Relaxed structures: Sc2InN3

In Sc2InN3, one Sc atom in 12 (site 1 of 2) was replaced by Ti, Cd or Hf. All runs used one cell of 36 atoms, in which the atoms and the lattice relaxed.

Ti substituting for Sc (site 1 of 2) in Sc2InN3 (P-3m1), 1 in 12, relaxed in PBE (VASP):
{"group": "P31m", "cell": {"a": 5.597, "c": 15.8}, "sites": [["In", "3c", 0, 0.331, 0.5874], ["In", "3c", 0, 0.6665, 0.4122], ["N", "1a", 0, 0, 0.5002], ["N", "1a", 0, 0, 0.9988], ["N", "2b", "1/3", "2/3", 0.5023], ["N", "2b", "1/3", "2/3", 0.9981], ["N", "3c", 0, 0.3173, 0.8326], ["N", "3c", 0, 0.3336, 0.3259], ["N", "3c", 0, 0.6675, 0.1637], ["N", "3c", 0, 0.6766, 0.6777], ["Sc", "1a", 0, 0, 0.245], ["Sc", "2b", "1/3", "2/3", 0.2449], ["Sc", "2b", "1/3", "2/3", 0.7524], ["Sc", "3c", 0, 0.3329, 0.0812], ["Sc", "3c", 0, 0.6659, 0.9186], ["Ti", "1a", 0, 0, 0.7626]]}

Cd substituting for Sc (site 1 of 2) in Sc2InN3 (P-3m1), 1 in 12, relaxed in PBE (VASP):
{"group": "P31m", "cell": {"a": 5.644, "c": 15.876}, "sites": [["Cd", "1a", 0, 0, 0.7599], ["In", "3c", 0, 0.3301, 0.5874], ["In", "3c", 0, 0.6657, 0.4123], ["N", "1a", 0, 0, 0.0013], ["N", "1a", 0, 0, 0.4988], ["N", "2b", "1/3", "2/3", 0.0034], ["N", "2b", "1/3", "2/3", 0.4963], ["N", "3c", 0, 0.3328, 0.3235], ["N", "3c", 0, 0.3553, 0.8419], ["N", "3c", 0, 0.6517, 0.6704], ["N", "3c", 0, 0.6669, 0.1642], ["Sc", "1a", 0, 0, 0.2456], ["Sc", "2b", "1/3", "2/3", 0.2457], ["Sc", "2b", "1/3", "2/3", 0.753], ["Sc", "3c", 0, 0.3342, 0.0817], ["Sc", "3c", 0, 0.6676, 0.9178]]}

Hf substituting for Sc (site 1 of 2) in Sc2InN3 (P-3m1), 1 in 12, relaxed in PBE (VASP):
{"group": "P31m", "cell": {"a": 5.62, "c": 15.847}, "sites": [["Hf", "1a", 0, 0, 0.7569], ["In", "3c", 0, 0.3341, 0.5855], ["In", "3c", 0, 0.667, 0.4112], ["N", "1a", 0, 0, 0.5004], ["N", "1a", 0, 0, 0.9996], ["N", "2b", "1/3", "2/3", 0.501], ["N", "2b", "1/3", "2/3", 0.9993], ["N", "3c", 0, 0.3259, 0.834], ["N", "3c", 0, 0.3335, 0.326], ["N", "3c", 0, 0.6677, 0.1644], ["N", "3c", 0, 0.6713, 0.6759], ["Sc", "1a", 0, 0, 0.2447], ["Sc", "2b", "1/3", "2/3", 0.2447], ["Sc", "2b", "1/3", "2/3", 0.7549], ["Sc", "3c", 0, 0.3331, 0.082], ["Sc", "3c", 0, 0.665, 0.9206]]}
